Computed properties of ScZr2TaO8 (I-4)

ScZr2TaO8 was derived from ScTi2TaO8 (I-4; itself made from ZrSiO4 by substitution) by replacing Ti by Zr.

The geometry is from PBE (VASP, 520 eV cutoff) under symmetry constraints. Single-point runs followed with r2SCAN (VASP). Values from the machine-learned potential SevenNet-l3i5+D3(BJ) follow a separate relaxation.

Computing times, on virtual CPUs of a shared server
Method | k-points | One run
PBE (VASP) | 6×6×6 | 4.7 min on 1 CPU
r2SCAN (VASP) | 6×6×6 | 4.1 min on 4 CPUs
SevenNet-l3i5+D3(BJ) | n/a | 1.7 s on 1 CPU
One run is the wall time to compute the 12-atom cell from scratch, at fixed geometry with those k-points, plus any analysis of its bands, orbitals and charges, which differs between methods.

A machine-learned potential finds that this structure, once disturbed, distorts and gains at least 8 meV per atom.

The crystal is tetragonal (I-4). Its primitive cell in extended XYZ format, in Å:
12
Lattice="-5.0908 0 0 0 5.0908 0 2.5454 -2.5454 -5.2576" pbc="T T T"
O -1.159 1.4 -3.618
O -1.429 1.098 -1.033
O -3.662 3.993 -1.033
O 1.159 -1.4 -3.618
O -1.448 -1.117 -4.225
O -3.945 1.386 -1.64
O -1.146 3.705 -1.64
O 1.448 1.117 -4.225
Sc -2.545 2.545 0
Zr 0 0 0
Zr -2.545 0 -2.629
Ta 0 2.545 -2.629

Zr has 8 O at 2.08 to 2.43 Å; Sc has 8 O at 2.10 to 2.45 Å; Ta has 4 O at 1.91 Å.

At 0 K, SevenNet-l3i5+D3(BJ) finds it unstable against strain.

Band gap (eV): PBE gives 3.65, r2SCAN gives 4.07
Formation energy (eV/atom): PBE gives −3.267, SevenNet-l3i5+D3(BJ) gives −3.270
Volume per atom (Å³): PBE gives 11.35, SevenNet-l3i5+D3(BJ) gives 11.24
Harmonic-mean hole mass (m_e): PBE gives 1.79

In PBE the gap is indirect; the valence edge is mainly O p; the conduction edge is mainly Ta d.